Relaxed structures: In2O3

The crystal structure of In2O3 was changed from Ia-3 to P-4m2, P-3m1 or C2/m. The composition was held, and the atoms and the lattice relaxed within each structure's symmetry.

In2O3 (Ia-3), relaxed in r2SCAN+D4:
{"group": "Ia-3", "cell": {"a": 10.136}, "sites": [["In", "8b", 0.25, 0.25, 0.25], ["In", "24d", 0, 0.25, 0.4661], ["O", "48e", 0.1097, 0.1546, 0.618]]}

In2O3 (P-4m2), unstable to distortion according to a learned potential, relaxed in r2SCAN:
{"group": "P-4m2", "cell": {"a": 3.674, "c": 5.21}, "sites": [["In", "2g", 0, 0.5, 0.2136], ["O", "1a", 0, 0, 0], ["O", "1b", 0.5, 0.5, 0], ["O", "1d", 0, 0, 0.5]]}

In2O3 (P-4m2), unstable to distortion according to a learned potential, relaxed in r2SCAN+D4:
{"group": "P-4m2", "cell": {"a": 3.666, "c": 5.194}, "sites": [["In", "2g", 0, 0.5, 0.2143], ["O", "1a", 0, 0, 0], ["O", "1b", 0.5, 0.5, 0], ["O", "1d", 0, 0, 0.5]]}

In2O3 (P-3m1), unstable to distortion according to a learned potential, relaxed in r2SCAN:
{"group": "P-3m1", "cell": {"a": 3.42, "c": 6.096}, "sites": [["In", "2d", "1/3", "2/3", 0.2371], ["O", "1a", 0, 0, 0], ["O", "2d", "1/3", "2/3", 0.6542]]}

In2O3 (P-3m1), unstable to distortion according to a learned potential, relaxed in r2SCAN+D4:
{"group": "P-3m1", "cell": {"a": 3.417, "c": 6.053}, "sites": [["In", "2d", "1/3", "2/3", 0.2377], ["O", "1a", 0, 0, 0], ["O", "2d", "1/3", "2/3", 0.6536]]}

In2O3 (C2/m), relaxed in r2SCAN:
{"group": "C2/m", "cell": {"a": 13.683, "b": 3.301, "c": 8.298, "beta": 101.49}, "sites": [["In", "4i", 0.0299, 0, 0.8201], ["In", "4i", 0.1344, 0.5, 0.4887], ["In", "4i", 0.1922, 0.5, 0.14], ["O", "2b", 0, 0.5, 0], ["O", "4i", 0.0299, 0.5, 0.658], ["O", "4i", 0.1266, 0, 0.2783], ["O", "4i", 0.1726, 0, 0.9665], ["O", "4i", 0.21, 0, 0.6201]]}

In2O3 (C2/m), relaxed in r2SCAN+D4:
{"group": "C2/m", "cell": {"a": 13.645, "b": 3.293, "c": 8.281, "beta": 101.42}, "sites": [["In", "4i", 0.03, 0, 0.82], ["In", "4i", 0.1344, 0.5, 0.4885], ["In", "4i", 0.1921, 0.5, 0.14], ["O", "2b", 0, 0.5, 0], ["O", "4i", 0.0299, 0.5, 0.6578], ["O", "4i", 0.1267, 0, 0.2784], ["O", "4i", 0.1726, 0, 0.9664], ["O", "4i", 0.21, 0, 0.6203]]}
